Relaxed structures: NiAl

In NiAl, a fraction x of the Ni atoms was replaced by Co. Every composition used one cell of 8 atoms with 4 of these sites, and the atoms and the lattice relaxed.

CoNiAl2 (P4/mmm), spin-polarized, relaxed in PBEsol (VASP):
{"group": "P4/mmm", "cell": {"a": 4.025, "c": 2.845}, "sites": [["Al", "2e", 0, 0.5, 0.5], ["Co", "1a", 0, 0, 0], ["Ni", "1c", 0.5, 0.5, 0]]}
